Computed properties of TiAu4 (Pnma)

This crystal was derived from TiAu4 (I4/m) by relaxing it anew from a structure of space group Pnma.

Method
Our DFT code relaxed the cell in r2SCAN, with our DFT code's soft PAW datasets, plane waves to 500 eV, Gaussian smearing of 0.1 eV. A copy was also relaxed with the hybrid HSE06 (our DFT code) and PBEsol (our DFT code).

Computing times, on virtual CPUs of a shared AMD EPYC server
Method | k-points | One run
r2SCAN (our DFT code) | 6×6×2 | 3.8 min on 2 CPUs
r2SCAN (GPAW) | 6×6×2 | not given
PBEsol (our DFT code) | 6×6×2 | 3.1 min on 2 CPUs
rMS-RPBEl (VASP) | 6×6×2 | not given
HSE06 (our DFT code) | 6×6×2 | 4.2 min on 12 CPUs
One run is the wall time to compute the 20-atom cell from scratch, at fixed geometry with those k-points, plus any analysis of its bands, orbitals and charges, which differs between methods.

HSE06 tends to make a metal's bands too wide and its moments too large, so a GGA is often nearer to measurement. The density of states is a broadened average over interpolated bands, and can be 20% or more from the value at the Fermi level itself.

Structure
The crystal is orthorhombic (Pnma). Its primitive cell in POSCAR format:
TiAu4
1.0
4.9808 0 0
0 4.8158 0
0 0 14.1715
Ti Au
4 16
Direct
0.6571 0.25 0.5993
0.3429 0.75 0.4007
0.8429 0.75 0.0993
0.1571 0.25 0.9007
0.6511 0.25 0.4032
0.3489 0.75 0.5968
0.8489 0.75 0.9032
0.1511 0.25 0.0968
0.6606 0.25 0.7979
0.3394 0.75 0.2021
0.8394 0.75 0.2979
0.1606 0.25 0.7021
0.66 0.25 0.9968
0.34 0.75 0.0032
0.84 0.75 0.4968
0.16 0.25 0.5032
0.6714 0.25 0.1945
0.3286 0.75 0.8055
0.8286 0.75 0.6945
0.1714 0.25 0.3055

Stability
At 0 K, PBEsol finds no imaginary vibration at the zone centre.

Properties
Property | Method and value
Formation energy (eV/atom) | r2SCAN gives −0.308, HSE06 gives −0.270, PBEsol gives −0.328
Volume per atom (Å³) | r2SCAN gives 17.00, HSE06 gives 16.92, PBEsol gives 16.55
Density of states within 0.4 eV of E_F (states/eV per atom) | r2SCAN gives 0.43, HSE06 gives 0.31, PBEsol gives 0.44
Highest phonon at Γ (cm⁻¹) | PBEsol gives 218

It has no band gap in r2SCAN. It has none in HSE06 either.

Experiment
A sample of this composition has been made, with a cell that fits I4/m (Pietrokowsky, 1959).